Computed properties of MnNi7 (I4/mmm)

MnNi7 was modelled from MnFe7 (I4/mmm) by replacing Fe by Ni.

The geometry is from PBEsol (VASP, 500 eV cutoff) under symmetry constraints. Single-point runs followed with OFR2 (VASP) and r2SCAN (VASP). Values from the machine-learned potential PET-OMat-S follow a separate relaxation.

Computing times, on virtual CPUs of a shared AMD EPYC server
Method | k-points | One run
PBEsol (VASP) | 9×9×9 | not given
OFR2 (VASP) | 9×9×9 | not given
r2SCAN (VASP) | 9×9×9 | not given
PET-OMat-S | n/a | under 1 s on 1 CPU
PBEsol+DMFT (w2dynamics) | 12×12×12 | 14 min on 16 CPUs
One run is the wall time to compute the 8-atom cell from scratch, at fixed geometry with those k-points, plus any analysis of its bands, orbitals and charges, which differs between methods. DMFT's k-points and times are for primitive cells, which can have fewer atoms, and one run covers its bands and all the iterations of its loop.

The cell's proportions changed by 43% as it relaxed. The formation energy's elemental references include antiferromagnetic fcc Mn. OFR2 is an orbital-free form of r2SCAN, made for metals, which takes the density's Laplacian in place of the kinetic energy density. The density of states is a broadened average over interpolated bands, and can be 20% or more from the value at the Fermi level itself. Bulk MnNi7 was computed with parallel spins. At its relaxed geometry under PBEsol, one antiparallel start ends about 20 meV per magnetic atom higher, and no other order was tried.

Property | Method and value
Formation energy (eV/atom) | PBEsol gives −0.039, PET-OMat-S gives −0.056
Spin moment per atom (μB) | PBEsol gives 0.92, OFR2 gives 0.98, r2SCAN gives 1.03
Volume per atom (Å³) | PBEsol gives 10.61, PET-OMat-S gives 11.03
Bulk modulus (GPa) | PET-OMat-S gives 183
Density of states at E_F (states/eV per atom) | PBEsol gives 1.32, OFR2 gives 1.03, r2SCAN gives 0.84

It has no band gap in PBEsol, and the states at the Fermi level are mainly Ni d. Dynamical mean-field theory (PBEsol+DMFT in w2dynamics; U = 6 eV and J = 0.76 eV on Mn d; U = 8.5 eV and J = 0.93 eV on Ni d) describes the paramagnet at 600 K. Such results depend on U and J. The paramagnet is a metal whose carriers scatter off the localised d electrons of Mn, so no mass enhancement is given. It has unscreened d moments of up to 3.4 μB.

At 0 K, PET-OMat-S finds no imaginary vibration in a supercell of 32 atoms.

data_MnNi7
_symmetry_space_group_name_H-M 'I4/mmm'
_symmetry_Int_Tables_number 139
_cell_length_a 3.48
_cell_length_b 3.48
_cell_length_c 14.016
_cell_angle_alpha 90
_cell_angle_beta 90
_cell_angle_gamma 90
loop_
_atom_site_label
_atom_site_fract_x
_atom_site_fract_y
_atom_site_fract_z
Mn1 0 0 0
Ni1 0 0 0.5
Ni2 0 0 0.2517
Ni3 0 0.5 0.1267